Relaxed structures: NaLiZnSe2

Films of NaLiZnSe2 with (110) faces were cut to different thicknesses. Each has the bulk's composition, and bare surfaces. Indices refer to the conventional cell of the ordered crystal (C2/m). The in-plane lattice was held at the bulk's, and all atoms relaxed.

The (110) surface of NaLiZnSe2 (C2/m), 3.8 Å film, relaxed in HSE06:
10
Lattice="7.2549 0.0232 0 -1.4254 8.0842 0 0 0 16.4675" pbc="T T F"
Se 2.947 5.228 6.527
Li 5.426 4.741 6.93
Na 4.012 7.768 7.246
Se 5.487 2.443 8.05
Zn 1.281 5.415 8.208
Zn 3.394 3.506 8.26
Se -0.812 6.479 8.418
Na 0.662 1.154 9.222
Li 6.504 4.204 9.538
Se 1.728 3.693 9.941

The (110) surface of NaLiZnSe2 (C2/m), 3.8 Å film, relaxed in PBEsol:
10
Lattice="7.1474 -0.0001 0 -1.4301 8.0327 0 0 0 16.4675" pbc="T T F"
Se 2.859 5.142 6.5
Li 5.356 4.675 6.899
Na 3.855 7.674 7.314
Se 5.401 2.403 8.06
Zn 1.233 5.341 8.203
Zn 3.344 3.504 8.265
Se -0.825 6.442 8.408
Na 0.722 1.171 9.154
Li 6.368 4.17 9.569
Se 1.718 3.703 9.967

The (110) surface of NaLiZnSe2 (C2/m), 3.8 Å film, relaxed in r2SCAN:
10
Lattice="7.215 0.0192 0 -1.422 8.0541 0 0 0 16.4675" pbc="T T F"
Se 2.909 5.176 6.511
Li 5.409 4.695 6.896
Na 3.946 7.716 7.287
Se 5.446 2.418 8.086
Zn 1.266 5.375 8.202
Zn 3.378 3.51 8.266
Se -0.802 6.467 8.381
Na 0.698 1.169 9.18
Li 6.449 4.209 9.571
Se 1.735 3.709 9.956

The (110) surface of NaLiZnSe2 (C2/m), 11.4 Å film, relaxed in HSE06:
30
Lattice="7.2549 0.0232 0 -1.4254 8.0842 0 0 0 24.0434" pbc="T T F"
Se 5.011 3.664 6.578
Na 1.036 7.213 7.163
Li -0.007 3.354 7.426
Zn 3.953 1.899 7.585
Se 1.637 1.689 8.293
Se 3.652 7.83 8.342
Li 4.755 5.332 8.373
Se 0.265 5.483 9.225
Zn 1.544 3.438 10.017
Zn 2.427 6.573 10.041
Na 5.003 1.822 10.41
Na -0.422 8.046 10.621
Se 3.681 4.446 10.704
Li 6.201 4.742 11.254
Se 0.169 2.557 11.922
Se 2.195 7.993 12.122
Li 3.418 5.831 12.789
Se 5.938 6.127 13.339
Na 2.787 2.504 13.423
Na 6.042 0.666 13.634
Zn -0.063 3.977 14.003
Zn 0.82 7.112 14.026
Se 2.099 5.066 14.818
Se 5.967 2.743 15.701
Li 4.864 5.241 15.671
Se 2.152 0.777 15.75
Zn 7.091 0.59 16.458
Li 2.371 7.196 16.618
Na 1.329 3.336 16.88
Se 4.608 6.909 17.466

The (110) surface of NaLiZnSe2 (C2/m), 11.4 Å film, relaxed in PBEsol:
30
Lattice="7.1474 -0.0001 0 -1.4301 8.0327 0 0 0 24.0434" pbc="T T F"
Se 4.941 3.594 6.618
Na 1.071 7.126 7.169
Li 0.02 3.294 7.499
Zn 3.93 1.836 7.651
Se 1.641 1.607 8.369
Li 4.694 5.253 8.432
Se 3.654 7.758 8.399
Se 0.273 5.408 9.219
Zn 1.526 3.375 10.041
Zn 2.384 6.521 10.061
Na 4.918 1.812 10.419
Na -0.513 7.926 10.637
Se 3.621 4.406 10.736
Li 6.134 4.661 11.26
Se 0.182 2.525 11.941
Se 2.113 7.944 12.102
Li 3.309 5.808 12.783
Se 5.822 6.062 13.308
Na 2.809 2.543 13.406
Na 5.955 0.624 13.625
Zn -0.088 3.948 13.982
Zn 0.769 7.094 14.003
Se 2.023 5.061 14.824
Se 5.789 2.711 15.645
Li 4.749 5.216 15.612
Se 2.085 0.829 15.675
Zn 6.943 0.6 16.392
Li 2.276 7.175 16.544
Na 1.225 3.343 16.874
Se 4.502 6.875 17.425

The (110) surface of NaLiZnSe2 (C2/m), 11.4 Å film, relaxed in r2SCAN:
30
Lattice="7.215 0.0192 0 -1.422 8.0541 0 0 0 24.0434" pbc="T T F"
Se 4.98 3.612 6.597
Na 1.056 7.178 7.157
Li 0.011 3.33 7.454
Zn 3.951 1.859 7.627
Se 1.648 1.652 8.333
Li 4.738 5.299 8.39
Se 3.668 7.785 8.372
Se 0.276 5.452 9.222
Zn 1.533 3.407 10.031
Zn 2.417 6.543 10.052
Na 4.967 1.817 10.412
Na -0.456 7.987 10.638
Se 3.654 4.413 10.723
Li 6.171 4.709 11.254
Se 0.173 2.538 11.932
Se 2.172 7.97 12.111
Li 3.389 5.818 12.79
Se 5.907 6.115 13.32
Na 2.801 2.521 13.406
Na 6.016 0.657 13.631
Zn -0.071 3.965 13.992
Zn 0.813 7.102 14.013
Se 2.07 5.056 14.821
Se 2.119 0.803 15.711
Se 5.893 2.742 15.671
Li 4.822 5.229 15.653
Zn 7.031 0.614 16.416
Li 2.334 7.178 16.59
Na 1.29 3.33 16.886
Se 4.58 6.916 17.446

The (110) surface of NaLiZnSe2 (C2/m), 15.2 Å film, relaxed in HSE06:
40
Lattice="7.2549 0.0232 0 -1.4254 8.0842 0 0 0 27.8314" pbc="T T F"
Se 5.016 3.632 6.592
Na 0.982 7.236 7.154
Li 0 3.357 7.46
Zn 3.918 1.9 7.621
Li 4.746 5.335 8.338
Se 3.639 7.818 8.254
Se 1.612 1.683 8.376
Se 0.305 5.47 9.221
Zn 2.458 6.582 9.985
Zn 1.578 3.451 10.08
Na 5.237 1.805 10.362
Se 3.757 4.449 10.668
Na -0.334 8.037 10.736
Li 6.251 4.757 11.225
Se 0.232 2.596 12.043
Se 2.346 8.065 12.024
Li 3.617 5.995 12.635
Na 2.986 2.556 13.226
Se 6.133 6.355 13.179
Zn 0.077 4.224 13.906
Zn 1.133 7.14 13.925
Na 6.904 0.747 14.605
Se 2.331 5.032 14.653
Li 4.847 5.392 15.196
Se 2.403 0.683 15.788
Se 6.118 3.322 15.808
Li 2.213 6.63 16.606
Na 1.543 3.327 17.096
Se 4.707 6.938 17.164
Na 4.653 1.498 17.469
Zn 6.006 4.805 17.846
Zn -0.369 7.913 17.752
Se 0.904 5.894 18.611
Se 1.023 1.597 19.456
Li 3.718 6.053 19.493
Se 4.825 3.569 19.578
Zn 5.971 1.403 20.211
Li 1.209 8.006 20.372
Na 0.228 4.128 20.677
Se 3.448 7.755 21.239

The (110) surface of NaLiZnSe2 (C2/m), 15.2 Å film, relaxed in PBEsol:
40
Lattice="7.1474 -0.0001 0 -1.4301 8.0327 0 0 0 27.8314" pbc="T T F"
Se 4.894 3.599 6.643
Na 0.948 7.186 7.182
Li -0.012 3.348 7.523
Zn 3.829 1.879 7.694
Se 3.578 7.776 8.293
Li 4.66 5.297 8.405
Se 1.552 1.643 8.455
Se 0.272 5.426 9.248
Zn 2.401 6.545 10.014
Zn 1.517 3.416 10.126
Na 5.15 1.821 10.346
Se 3.67 4.42 10.691
Na -0.396 7.96 10.774
Li 6.15 4.689 11.266
Se 2.293 8.023 12.026
Se 0.21 2.563 12.079
Li 3.532 5.959 12.642
Na 2.97 2.545 13.236
Se 6.024 6.287 13.186
Zn 0.05 4.189 13.913
Zn 1.105 7.093 13.919
Na 6.762 0.703 14.595
Se 2.278 4.994 14.646
Li 4.77 5.322 15.189
Se 2.375 0.686 15.753
Se 6.009 3.259 15.805
Li 2.153 6.592 16.566
Na 1.551 3.321 17.058
Se 4.632 6.861 17.14
Na 4.582 1.427 17.485
Zn -0.362 7.865 17.706
Zn 5.902 4.736 17.818
Se 0.883 5.855 18.583
Se 1.033 1.606 19.377
Li 3.643 5.984 19.427
Se 4.725 3.505 19.538
Zn 5.903 1.369 20.138
Li 1.167 7.934 20.308
Na 0.207 4.096 20.649
Se 3.408 7.682 21.188

The (110) surface of NaLiZnSe2 (C2/m), 15.2 Å film, relaxed in r2SCAN:
40
Lattice="7.215 0.0192 0 -1.422 8.0541 0 0 0 27.8314" pbc="T T F"
Se 4.961 3.596 6.615
Na 0.974 7.213 7.157
Li 0.004 3.35 7.473
Zn 3.892 1.875 7.664
Se 3.629 7.785 8.279
Se 1.598 1.662 8.411
Li 4.721 5.314 8.362
Se 0.3 5.448 9.232
Zn 2.442 6.556 9.999
Zn 1.553 3.428 10.101
Na 5.199 1.81 10.362
Se 3.722 4.419 10.683
Na -0.359 7.997 10.753
Li 6.211 4.726 11.242
Se 2.327 8.041 12.022
Se 0.225 2.573 12.062
Li 3.595 5.977 12.637
Na 2.982 2.545 13.239
Se -1.114 6.308 13.183
Zn 0.07 4.201 13.911
Zn 1.126 7.118 13.921
Na 6.852 0.74 14.593
Se 2.31 5.012 14.649
Li 4.816 5.362 15.194
Se 2.393 0.693 15.769
Se 6.085 3.298 15.809
Li 2.2 6.613 16.59
Na 1.555 3.323 17.079
Se 4.69 6.92 17.148
Na 4.634 1.475 17.47
Zn -0.357 7.891 17.731
Zn 5.97 4.783 17.833
Se 0.896 5.871 18.6
Se 1.021 1.604 19.42
Li 3.691 6.025 19.469
Se 4.782 3.554 19.553
Zn 5.941 1.41 20.167
Li 1.193 7.97 20.359
Na 0.222 4.107 20.674
Se 3.45 7.743 21.217
